Relaxed structures: Al5NP4

One point defect at a time was put into Al5NP4: P-on-Al antisite (next to 4 P); P vacancy. The perfect cell has 30 atoms. Its lattice was held, and the atoms relaxed.

Al5NP4 (I-4), relaxed in GAM (VASP):
{"group": "I-4", "cell": {"a": 8.271, "c": 5.244}, "sites": [["Al", "2d", 0, 0.5, 0.75], ["Al", "8g", 0.087, 0.8237, 0.2869], ["N", "2b", 0, 0, 0.5], ["P", "8g", 0.1029, 0.2912, 0.0014]]}

A neutral P-on-Al antisite (next to 4 P) in Al5NP4 (I-4), 30-atom cell, spin-polarized, relaxed in r2SCAN (VASP):
{"group": "I-4", "cell": {"a": 8.266, "c": 15.716}, "sites": [["Al", "4f", 0, 0.5, 0.084], ["Al", "8g", 0.0836, 0.8246, 0.5966], ["Al", "8g", 0.0869, 0.8262, 0.9301], ["Al", "8g", 0.0869, 0.8254, 0.2648], ["N", "2a", 0, 0, 0], ["N", "4e", 0, 0, 0.334], ["P", "2d", 0, 0.5, 0.75], ["P", "8g", 0.101, 0.2889, 0.1677], ["P", "8g", 0.1037, 0.2898, 0.8339], ["P", "8g", 0.1043, 0.2901, 0.4997]]}

A neutral P-on-Al antisite (next to 4 P) in Al5NP4 (I-4), 30-atom cell, spin-polarized, relaxed in PBEsol (VASP):
{"group": "I-4", "cell": {"a": 8.259, "c": 15.722}, "sites": [["Al", "4f", 0, 0.5, 0.0841], ["Al", "8g", 0.0821, 0.8246, 0.5968], ["Al", "8g", 0.0866, 0.8261, 0.9304], ["Al", "8g", 0.0882, 0.8254, 0.2657], ["N", "2a", 0, 0, 0], ["N", "4e", 0, 0, 0.334], ["P", "2d", 0, 0.5, 0.75], ["P", "8g", 0.0992, 0.2875, 0.1678], ["P", "8g", 0.1021, 0.2936, 0.8329], ["P", "8g", 0.1051, 0.2895, 0.4994]]}

A neutral P-on-Al antisite (next to 4 P) in Al5NP4 (I-4), 30-atom cell, spin-polarized, relaxed in GAM (VASP):
{"group": "I-4", "cell": {"a": 8.271, "c": 15.731}, "sites": [["Al", "4f", 0, 0.5, 0.0842], ["Al", "8g", 0.0848, 0.8226, 0.5956], ["Al", "8g", 0.0879, 0.8241, 0.929], ["Al", "8g", 0.0887, 0.8241, 0.2633], ["N", "2a", 0, 0, 0], ["N", "4e", 0, 0, 0.3338], ["P", "2d", 0, 0.5, 0.75], ["P", "8g", 0.1012, 0.2898, 0.1676], ["P", "8g", 0.1015, 0.2932, 0.8333], ["P", "8g", 0.1039, 0.2911, 0.4994]]}

A neutral P vacancy in Al5NP4 (I-4), 30-atom cell, spin-polarized, relaxed in r2SCAN (VASP):
29
Lattice="0 8.2658 0 8.2658 0 0 -4.1329 -4.1329 -7.8582" pbc="T T T"
P 1.688 3.255 -7.777
P -3.177 1.81 -7.718
Al -0.704 -1.455 -6.778
Al 0.691 1.348 -6.722
Al 4.143 0.014 -6.543
Al 2.692 4.854 -6.308
Al -2.514 3.553 -6.151
P 0.798 -2.463 -5.247
P -2.369 -0.821 -5.236
P 2.385 0.818 -5.203
N 4.137 4.173 -5.201
Al -0.327 3.973 -4.189
Al 3.395 2.713 -4.142
Al 4.863 5.604 -4.089
Al -1.309 0.752 -3.811
Al 1.418 -0.775 -3.709
P 5.06 1.755 -2.716
P 1.584 3.301 -2.738
N 0.011 -0.014 -2.597
P 6.564 5.006 -2.562
P 3.275 6.535 -2.618
Al 0.722 1.458 -1.536
Al -0.671 6.828 -1.434
Al 4.181 0.016 -1.348
Al 5.583 3.424 -1.117
Al 2.633 4.827 -1.131
P 2.435 0.868 -0.036
P 7.418 2.398 -0.003
N 4.106 4.113 -0.034

A neutral P vacancy in Al5NP4 (I-4), 30-atom cell, spin-polarized, relaxed in PBEsol (VASP):
29
Lattice="0 8.2593 0 8.2593 0 0 -4.1297 -4.1297 -7.8611" pbc="T T T"
P 1.692 3.253 -7.778
P -3.172 1.82 -7.719
Al -0.703 -1.455 -6.779
Al 0.678 1.358 -6.724
Al 4.135 0.017 -6.549
Al 2.694 4.85 -6.304
Al -2.506 3.544 -6.14
P 0.785 -2.482 -5.244
P -2.359 -0.802 -5.232
P 2.369 0.813 -5.198
N 4.139 4.171 -5.203
Al -0.342 3.921 -4.207
Al 3.391 2.715 -4.146
Al 4.87 5.601 -4.093
Al -1.288 0.786 -3.818
Al 1.409 -0.788 -3.707
P 5.06 1.764 -2.723
P 1.578 3.307 -2.743
N 0.011 -0.012 -2.601
P 6.57 4.993 -2.565
P 3.275 6.525 -2.62
Al 0.724 1.455 -1.542
Al 4.183 0.02 -1.354
Al -0.666 6.826 -1.441
Al 5.572 3.429 -1.11
Al 2.628 4.818 -1.128
P 2.431 0.86 -0.031
P 7.411 2.392 -0.007
N 4.097 4.115 -0.029

A neutral P vacancy in Al5NP4 (I-4), 30-atom cell, spin-polarized, relaxed in GAM (VASP):
29
Lattice="0 8.2713 0 8.2713 0 0 -4.1356 -4.1356 -7.8653" pbc="T T T"
P 3.29 -1.726 -7.861
P 1.679 3.25 -7.793
P -3.187 1.801 -7.738
Al -0.715 -1.461 -6.761
Al 0.691 1.362 -6.693
Al 4.152 0.017 -6.547
Al 2.668 4.86 -6.337
Al -2.53 3.553 -6.19
P 0.792 -2.474 -5.251
P -2.376 -0.815 -5.24
P 2.401 0.82 -5.212
N 4.126 4.172 -5.21
Al -0.304 3.985 -4.164
Al 3.392 2.697 -4.124
Al 4.882 5.613 -4.092
Al -1.312 0.769 -3.835
Al 1.434 -0.778 -3.736
P 5.065 1.745 -2.71
P 1.591 3.299 -2.728
N 0.016 -0.013 -2.602
P 6.565 4.998 -2.575
P 3.283 6.546 -2.63
Al 0.73 1.471 -1.518
Al -0.687 6.815 -1.429
Al 4.179 0.011 -1.349
Al 5.601 3.415 -1.13
Al 2.63 4.851 -1.147
P 2.447 0.871 -0.032
N 4.113 4.12 -0.024
